Relaxed structures: GaAl2P3

In GaAl2P3, every Al atom was replaced by B or In. Each began in the structure of GaAl2P3, and the atoms and the lattice relaxed within its symmetry.

GaAl2P3 (I-4m2), relaxed in PBEsol (VASP):
{"group": "I-4m2", "cell": {"a": 3.865, "c": 16.358}, "sites": [["Al", "4e", 0, 0, 0.1664], ["Ga", "2b", 0, 0, 0.5], ["P", "2c", 0, 0.5, 0.25], ["P", "4f", 0, 0.5, 0.583]]}

GaB2P3 (I-4m2), relaxed in PBEsol (VASP):
{"group": "I-4m2", "cell": {"a": 3.374, "c": 14.833}, "sites": [["B", "4e", 0, 0, 0.1756], ["Ga", "2b", 0, 0, 0.5], ["P", "2c", 0, 0.5, 0.25], ["P", "4f", 0, 0.5, 0.6027]]}

GaIn2P3 (I-4m2), relaxed in PBEsol (VASP):
{"group": "I-4m2", "cell": {"a": 4.046, "c": 17.259}, "sites": [["Ga", "2b", 0, 0, 0.5], ["In", "4e", 0, 0, 0.1625], ["P", "2c", 0, 0.5, 0.25], ["P", "4f", 0, 0.5, 0.5744]]}
